Relaxed structures: C7H5Br2NO2

In C7H5Br2NO2, every Br atom was replaced by Cl or I. Each began in the structure of C7H5Br2NO2, and the atoms and the lattice relaxed within its symmetry.

C7H5Cl2NO2 (P-1), relaxed in rVV10:
{"group": "P-1", "cell": {"a": 3.698, "b": 8.161, "c": 13.446, "alpha": 74.13, "beta": 87.24, "gamma": 78.21}, "sites": [["C", "2i", 0.2872, 0.1904, 0.4172], ["C", "2i", 0.3075, 0.5274, 0.8673], ["C", "2i", 0.3135, 0.7042, 0.8482], ["C", "2i", 0.4263, 0.2892, 0.3212], ["C", "2i", 0.4291, 0.4434, 0.7908], ["C", "2i", 0.4386, 0.4675, 0.3039], ["C", "2i", 0.4463, 0.7956, 0.7556], ["Cl", "2i", 0.1416, 0.8123, 0.9418], ["Cl", "2i", 0.4127, 0.2245, 0.8127], ["H", "2i", 0.0698, 0.7638, 0.3823], ["H", "2i", 0.2051, 0.4547, 0.9397], ["H", "2i", 0.2451, 0.4657, 0.4394], ["H", "2i", 0.281, 0.0535, 0.4266], ["H", "2i", 0.4495, 0.9333, 0.7409], ["N", "2i", 0.1689, 0.2657, 0.4891], ["O", "2i", 0.0549, 0.1539, 0.5785], ["O", "2i", 0.3299, 0.5524, 0.3777]]}

C7H5Cl2NO2 (P-1), relaxed in HSE06+D3(BJ):
{"group": "P-1", "cell": {"a": 3.794, "b": 8.255, "c": 13.476, "alpha": 74.11, "beta": 86.31, "gamma": 77.03}, "sites": [["C", "2i", 0.284, 0.1926, 0.4156], ["C", "2i", 0.3087, 0.528, 0.8634], ["C", "2i", 0.3093, 0.7013, 0.8464], ["C", "2i", 0.4254, 0.2904, 0.3211], ["C", "2i", 0.4305, 0.4653, 0.3058], ["C", "2i", 0.437, 0.4463, 0.7872], ["C", "2i", 0.4416, 0.7917, 0.7553], ["Cl", "2i", 0.1355, 0.8051, 0.9395], ["Cl", "2i", 0.4318, 0.2321, 0.8073], ["H", "2i", 0.0779, 0.7593, 0.3881], ["H", "2i", 0.2069, 0.4556, 0.9345], ["H", "2i", 0.232, 0.4609, 0.4384], ["H", "2i", 0.2806, 0.0582, 0.4239], ["H", "2i", 0.4414, 0.9269, 0.7422], ["N", "2i", 0.1615, 0.2654, 0.4867], ["O", "2i", 0.0421, 0.1607, 0.5726], ["O", "2i", 0.3142, 0.5466, 0.3788]]}

C7H5I2NO2 (P-1), relaxed in rVV10:
{"group": "P-1", "cell": {"a": 4.391, "b": 9.071, "c": 11.933, "alpha": 75.11, "beta": 81.09, "gamma": 79.08}, "sites": [["C", "2i", 0.2082, 0.6444, 0.5557], ["C", "2i", 0.2836, 0.3676, 0.164], ["C", "2i", 0.3155, 0.5034, 0.1929], ["C", "2i", 0.3891, 0.6439, 0.6481], ["C", "2i", 0.4118, 0.2255, 0.2304], ["C", "2i", 0.4273, 0.7832, 0.6748], ["C", "2i", 0.4774, 0.4993, 0.2853], ["H", "2i", 0.1585, 0.3718, 0.091], ["H", "2i", 0.1812, 0.533, 0.5417], ["H", "2i", 0.1903, 0.1377, 0.6227], ["H", "2i", 0.2002, 0.9053, 0.5482], ["H", "2i", 0.4935, 0.3947, 0.6934], ["I", "2i", 0.1077, 0.7164, 0.0914], ["I", "2i", 0.3613, 0.0206, 0.1849], ["N", "2i", 0.076, 0.7736, 0.4945], ["O", "2i", 0.0996, 0.2453, 0.588], ["O", "2i", 0.3116, 0.9234, 0.6102]]}

C7H5I2NO2 (P-1), relaxed in HSE06+D3(BJ):
{"group": "P-1", "cell": {"a": 4.399, "b": 9.033, "c": 12.0, "alpha": 75.18, "beta": 82.03, "gamma": 79.08}, "sites": [["C", "2i", 0.2064, 0.645, 0.5574], ["C", "2i", 0.2906, 0.3657, 0.1637], ["C", "2i", 0.3214, 0.5016, 0.1914], ["C", "2i", 0.3845, 0.6448, 0.6504], ["C", "2i", 0.4195, 0.2241, 0.2297], ["C", "2i", 0.4201, 0.7839, 0.6762], ["C", "2i", 0.4832, 0.4974, 0.2832], ["H", "2i", 0.1657, 0.3692, 0.0913], ["H", "2i", 0.1789, 0.1381, 0.6213], ["H", "2i", 0.1807, 0.5339, 0.5435], ["H", "2i", 0.1954, 0.9022, 0.551], ["H", "2i", 0.4885, 0.3968, 0.6957], ["I", "2i", 0.118, 0.7121, 0.0915], ["I", "2i", 0.372, 0.0216, 0.1856], ["N", "2i", 0.0777, 0.7725, 0.4959], ["O", "2i", 0.0899, 0.244, 0.586], ["O", "2i", 0.3036, 0.9215, 0.6121]]}

C7H5Cl2NO2 (P-1), held on the lattice of C7H5Br2NO2, relaxed in r2SCAN+D3(BJ):
{"group": "P-1", "cell": {"a": 4.285, "b": 8.674, "c": 11.726, "alpha": 74.33, "beta": 80.6, "gamma": 79.25}, "sites": [["C", "2i", 0.2188, 0.6373, 0.5617], ["C", "2i", 0.288, 0.3747, 0.1495], ["C", "2i", 0.313, 0.5162, 0.1794], ["C", "2i", 0.3914, 0.6364, 0.6582], ["C", "2i", 0.4204, 0.7815, 0.6855], ["C", "2i", 0.4217, 0.227, 0.2173], ["C", "2i", 0.4726, 0.5122, 0.2737], ["Cl", "2i", 0.138, 0.7012, 0.0975], ["Cl", "2i", 0.3933, 0.0495, 0.1821], ["H", "2i", 0.1614, 0.1364, 0.6258], ["H", "2i", 0.1648, 0.3778, 0.0753], ["H", "2i", 0.196, 0.5216, 0.5469], ["H", "2i", 0.197, 0.9054, 0.5556], ["H", "2i", 0.4938, 0.6234, 0.295], ["N", "2i", 0.0911, 0.7716, 0.4972], ["O", "2i", 0.0691, 0.2474, 0.5896], ["O", "2i", 0.3001, 0.926, 0.6198]]}

C7H5Cl2NO2 (P-1), held on the lattice of C7H5Br2NO2, relaxed in rVV10:
{"group": "P-1", "cell": {"a": 4.278, "b": 8.627, "c": 11.728, "alpha": 74.36, "beta": 80.45, "gamma": 79.67}, "sites": [["C", "2i", 0.224, 0.6351, 0.5638], ["C", "2i", 0.2868, 0.3749, 0.1445], ["C", "2i", 0.3104, 0.5179, 0.1752], ["C", "2i", 0.394, 0.6355, 0.6614], ["C", "2i", 0.4204, 0.2259, 0.2125], ["C", "2i", 0.4232, 0.7822, 0.6893], ["C", "2i", 0.4697, 0.5143, 0.2702], ["Cl", "2i", 0.1318, 0.7053, 0.0938], ["Cl", "2i", 0.3924, 0.046, 0.176], ["H", "2i", 0.1549, 0.1392, 0.6278], ["H", "2i", 0.1642, 0.3776, 0.0696], ["H", "2i", 0.2023, 0.5175, 0.5493], ["H", "2i", 0.2026, 0.9089, 0.5571], ["H", "2i", 0.489, 0.6268, 0.2921], ["N", "2i", 0.0971, 0.7704, 0.498], ["O", "2i", 0.0599, 0.2515, 0.5911], ["O", "2i", 0.304, 0.9292, 0.6227]]}

C7H5Cl2NO2 (P-1), held on the lattice of C7H5Br2NO2, relaxed in HSE06+D3(BJ):
{"group": "P-1", "cell": {"a": 4.335, "b": 8.649, "c": 11.819, "alpha": 74.34, "beta": 81.48, "gamma": 79.3}, "sites": [["C", "2i", 0.2199, 0.6354, 0.5658], ["C", "2i", 0.2908, 0.373, 0.1474], ["C", "2i", 0.3121, 0.5152, 0.1765], ["C", "2i", 0.3903, 0.6361, 0.6623], ["C", "2i", 0.4155, 0.7818, 0.6891], ["C", "2i", 0.4272, 0.2256, 0.2146], ["C", "2i", 0.4716, 0.5119, 0.2701], ["Cl", "2i", 0.1347, 0.6992, 0.0954], ["Cl", "2i", 0.4028, 0.0483, 0.1792], ["H", "2i", 0.1535, 0.1389, 0.6224], ["H", "2i", 0.1678, 0.3752, 0.0737], ["H", "2i", 0.1926, 0.9039, 0.56], ["H", "2i", 0.1992, 0.5188, 0.5516], ["H", "2i", 0.4896, 0.6237, 0.2913], ["N", "2i", 0.0936, 0.7686, 0.5009], ["O", "2i", 0.0611, 0.2496, 0.5857], ["O", "2i", 0.2925, 0.9254, 0.6237]]}
